Relaxed structures: RuO2

A uniaxial stress strained RuO2 along [110]. Positive strain is tensile. The atoms and the rest of the lattice relaxed, so that the only stress is the imposed one.

RuO2 (P42/mnm), -0.5% uniaxial strain along [110], relaxed in PBEsol (our DFT code):
{"group": "Cmmm", "cell": {"a": 6.284, "b": 6.314, "c": 3.098}, "sites": [["O", "4g", 0.1935, 0.5, 0], ["O", "4j", 0, 0.1937, 0.5], ["Ru", "2a", 0, 0, 0], ["Ru", "2c", 0, 0.5, 0.5]]}

RuO2 (P42/mnm), -0.5% uniaxial strain along [110], relaxed in PBE (VASP):
{"group": "Cmmm", "cell": {"a": 6.362, "b": 6.392, "c": 3.126}, "sites": [["O", "4g", 0.194, 0.5, 0], ["O", "4j", 0, 0.1942, 0.5], ["Ru", "2a", 0, 0, 0], ["Ru", "2c", 0, 0.5, 0.5]]}

RuO2 (P42/mnm), -0.5% uniaxial strain along [110], relaxed in r2SCAN (our DFT code):
{"group": "Cmmm", "cell": {"a": 6.304, "b": 6.334, "c": 3.113}, "sites": [["O", "4g", 0.1943, 0.5, 0], ["O", "4j", 0, 0.1945, 0.5], ["Ru", "2a", 0, 0, 0], ["Ru", "2c", 0, 0.5, 0.5]]}

RuO2 (P42/mnm), +0.5% uniaxial strain along [110], relaxed in PBEsol (our DFT code):
{"group": "Cmmm", "cell": {"a": 6.318, "b": 6.347, "c": 3.086}, "sites": [["O", "4h", 0.1941, 0, 0.5], ["O", "4i", 0, 0.3057, 0], ["Ru", "2a", 0, 0, 0], ["Ru", "2c", 0, 0.5, 0.5]]}

RuO2 (P42/mnm), +0.5% uniaxial strain along [110], relaxed in PBE (VASP):
{"group": "Cmmm", "cell": {"a": 6.395, "b": 6.426, "c": 3.114}, "sites": [["O", "4h", 0.1944, 0, 0.5], ["O", "4i", 0, 0.3054, 0], ["Ru", "2a", 0, 0, 0], ["Ru", "2c", 0, 0.5, 0.5]]}

RuO2 (P42/mnm), +0.5% uniaxial strain along [110], relaxed in r2SCAN (our DFT code):
{"group": "Cmmm", "cell": {"a": 6.337, "b": 6.367, "c": 3.101}, "sites": [["O", "4h", 0.1948, 0, 0.5], ["O", "4i", 0, 0.305, 0], ["Ru", "2a", 0, 0, 0], ["Ru", "2c", 0, 0.5, 0.5]]}

RuO2 (P42/mnm), +1% uniaxial strain along [110], relaxed in PBEsol (our DFT code):
{"group": "Cmmm", "cell": {"a": 6.32, "b": 6.379, "c": 3.08}, "sites": [["O", "4h", 0.1943, 0, 0.5], ["O", "4i", 0, 0.3053, 0], ["Ru", "2a", 0, 0, 0], ["Ru", "2c", 0, 0.5, 0.5]]}

RuO2 (P42/mnm), +1% uniaxial strain along [110], relaxed in PBE (VASP):
{"group": "Cmmm", "cell": {"a": 6.397, "b": 6.458, "c": 3.108}, "sites": [["O", "4h", 0.1946, 0, 0.5], ["O", "4i", 0, 0.3051, 0], ["Ru", "2a", 0, 0, 0], ["Ru", "2c", 0, 0.5, 0.5]]}

RuO2 (P42/mnm), +1% uniaxial strain along [110], relaxed in r2SCAN (our DFT code):
{"group": "Cmmm", "cell": {"a": 6.338, "b": 6.399, "c": 3.096}, "sites": [["O", "4h", 0.195, 0, 0.5], ["O", "4i", 0, 0.3047, 0], ["Ru", "2a", 0, 0, 0], ["Ru", "2c", 0, 0.5, 0.5]]}

RuO2 (P42/mnm), +1% uniaxial strain along [110], other dimensions held, relaxed in PBEsol (our DFT code):
{"group": "Cmmm", "cell": {"a": 6.316, "b": 6.379, "c": 3.092}, "sites": [["O", "4h", 0.1939, 0, 0.5], ["O", "4i", 0, 0.3057, 0], ["Ru", "2a", 0, 0, 0], ["Ru", "2c", 0, 0.5, 0.5]]}

RuO2 (P42/mnm), +1% uniaxial strain along [110], other dimensions held, relaxed in PBE (VASP):
{"group": "Cmmm", "cell": {"a": 6.394, "b": 6.458, "c": 3.12}, "sites": [["O", "4h", 0.1943, 0, 0.5], ["O", "4i", 0, 0.3054, 0], ["Ru", "2a", 0, 0, 0], ["Ru", "2c", 0, 0.5, 0.5]]}

RuO2 (P42/mnm), +1% uniaxial strain along [110], other dimensions held, relaxed in r2SCAN (our DFT code):
{"group": "Cmmm", "cell": {"a": 6.335, "b": 6.399, "c": 3.107}, "sites": [["O", "4h", 0.1947, 0, 0.5], ["O", "4i", 0, 0.3049, 0], ["Ru", "2a", 0, 0, 0], ["Ru", "2c", 0, 0.5, 0.5]]}
